Relaxed structures: ZrTiN2

Biaxial strain was applied to ZrTiN2 in the (110) plane. Positive strain is tensile. Indices refer to the conventional cell of the ordered crystal (P4/mmm). On the cubic axes of the simpler crystal in which Ti and Zr aren't told apart, (110) is of the type {100}. The atoms and the rest of the lattice relaxed, so that the only stress is the imposed one.

ZrTiN2 (P4/mmm), -1% biaxial strain in the (110) plane, relaxed in PBEsol (VASP):
{"group": "Cmmm", "cell": {"a": 4.368, "b": 4.428, "c": 4.356}, "sites": [["N", "2b", 0, 0.5, 0], ["N", "2d", 0, 0, 0.5], ["Ti", "2a", 0, 0, 0], ["Zr", "2c", 0, 0.5, 0.5]]}

ZrTiN2 (P4/mmm), -1% biaxial strain in the (110) plane, relaxed in PBE (CP2K):
{"group": "Cmmm", "cell": {"a": 4.407, "b": 4.47, "c": 4.394}, "sites": [["N", "2b", 0, 0.5, 0], ["N", "2d", 0, 0, 0.5], ["Ti", "2a", 0, 0, 0], ["Zr", "2c", 0, 0.5, 0.5]]}

ZrTiN2 (P4/mmm), -0.5% biaxial strain in the (110) plane, relaxed in PBEsol (VASP):
{"group": "Cmmm", "cell": {"a": 4.39, "b": 4.42, "c": 4.378}, "sites": [["N", "2b", 0, 0.5, 0], ["N", "2d", 0, 0, 0.5], ["Ti", "2a", 0, 0, 0], ["Zr", "2c", 0, 0.5, 0.5]]}

ZrTiN2 (P4/mmm), -0.5% biaxial strain in the (110) plane, relaxed in PBE (CP2K):
{"group": "Cmmm", "cell": {"a": 4.429, "b": 4.461, "c": 4.417}, "sites": [["N", "2b", 0, 0.5, 0], ["N", "2d", 0, 0, 0.5], ["Ti", "2a", 0, 0, 0], ["Zr", "2c", 0, 0.5, 0.5]]}

ZrTiN2 (P4/mmm), +0.5% biaxial strain in the (110) plane, relaxed in PBEsol (VASP):
{"group": "Cmmm", "cell": {"a": 4.404, "b": 4.434, "c": 4.422}, "sites": [["N", "2b", 0, 0.5, 0], ["N", "2d", 0, 0, 0.5], ["Ti", "2a", 0, 0, 0], ["Zr", "2c", 0, 0.5, 0.5]]}

ZrTiN2 (P4/mmm), +0.5% biaxial strain in the (110) plane, relaxed in PBE (CP2K):
{"group": "Cmmm", "cell": {"a": 4.443, "b": 4.474, "c": 4.461}, "sites": [["N", "2b", 0, 0.5, 0], ["N", "2d", 0, 0, 0.5], ["Ti", "2a", 0, 0, 0], ["Zr", "2c", 0, 0.5, 0.5]]}

ZrTiN2 (P4/mmm), +1% biaxial strain in the (110) plane, relaxed in PBEsol (VASP):
{"group": "Cmmm", "cell": {"a": 4.396, "b": 4.456, "c": 4.444}, "sites": [["N", "2b", 0, 0.5, 0], ["N", "2d", 0, 0, 0.5], ["Ti", "2a", 0, 0, 0], ["Zr", "2c", 0, 0.5, 0.5]]}

ZrTiN2 (P4/mmm), +1% biaxial strain in the (110) plane, relaxed in PBE (CP2K):
{"group": "Cmmm", "cell": {"a": 4.434, "b": 4.496, "c": 4.483}, "sites": [["N", "2b", 0, 0.5, 0], ["N", "2d", 0, 0, 0.5], ["Ti", "2a", 0, 0, 0], ["Zr", "2c", 0, 0.5, 0.5]]}

ZrTiN2 (P4/mmm), +1% biaxial strain in the (110) plane, other dimensions held, relaxed in PBEsol (VASP):
{"group": "Cmmm", "cell": {"a": 4.412, "b": 4.456, "c": 4.444}, "sites": [["N", "2b", 0, 0.5, 0], ["N", "2d", 0, 0, 0.5], ["Ti", "2a", 0, 0, 0], ["Zr", "2c", 0, 0.5, 0.5]]}

ZrTiN2 (P4/mmm), +1% biaxial strain in the (110) plane, other dimensions held, relaxed in PBE (CP2K):
{"group": "Cmmm", "cell": {"a": 4.452, "b": 4.496, "c": 4.483}, "sites": [["N", "2b", 0, 0.5, 0], ["N", "2d", 0, 0, 0.5], ["Ti", "2a", 0, 0, 0], ["Zr", "2c", 0, 0.5, 0.5]]}
